Relaxed structures: Sr2ZnMoO6

Biaxial strain was applied to Sr2ZnMoO6 in the (110) plane. Positive strain is tensile. The atoms and the rest of the lattice relaxed, so that the only stress is the imposed one.

Sr2ZnMoO6 (Fm-3m), unstable to distortion according to a learned potential, relaxed in PBE (VASP):
{"group": "Fm-3m", "cell": {"a": 8.018}, "sites": [["Mo", "4a", 0, 0, 0], ["O", "24e", 0, 0, 0.2398], ["Sr", "8c", 0.25, 0.25, 0.25], ["Zn", "4b", 0, 0, 0.5]]}

Sr2ZnMoO6 (Fm-3m), -1% biaxial strain in the (110) plane, relaxed in PBE (VASP):
{"group": "Immm", "cell": {"a": 5.613, "b": 5.718, "c": 7.938}, "sites": [["Mo", "2a", 0, 0, 0], ["O", "4i", 0, 0, 0.2411], ["O", "8n", 0.2411, 0.2385, 0], ["Sr", "4j", 0, 0.5, 0.25], ["Zn", "2c", 0, 0, 0.5]]}

Sr2ZnMoO6 (Fm-3m), -2% biaxial strain in the (110) plane, relaxed in PBE (VASP):
{"group": "Immm", "cell": {"a": 5.556, "b": 5.768, "c": 7.858}, "sites": [["Mo", "2a", 0, 0, 0], ["O", "4i", 0, 0, 0.2424], ["O", "8n", 0.2423, 0.2372, 0], ["Sr", "4j", 0, 0.5, 0.2497], ["Zn", "2c", 0, 0, 0.5]]}

Sr2ZnMoO6 (Fm-3m), -3% biaxial strain in the (110) plane, relaxed in PBE (VASP):
{"group": "Immm", "cell": {"a": 5.5, "b": 5.82, "c": 7.778}, "sites": [["Mo", "2a", 0, 0, 0], ["O", "4i", 0, 0, 0.2437], ["O", "8n", 0.2436, 0.2358, 0], ["Sr", "4j", 0, 0.5, 0.2493], ["Zn", "2c", 0, 0, 0.5]]}

Sr2ZnMoO6 (Fm-3m), -3% biaxial strain in the (110) plane, other dimensions held, relaxed in PBE (VASP):
{"group": "Immm", "cell": {"a": 5.5, "b": 5.67, "c": 7.778}, "sites": [["Mo", "2a", 0, 0, 0], ["O", "4i", 0, 0, 0.2432], ["O", "8n", 0.2433, 0.2393, 0], ["Sr", "4j", 0, 0.5, 0.2492], ["Zn", "2c", 0, 0, 0.5]]}
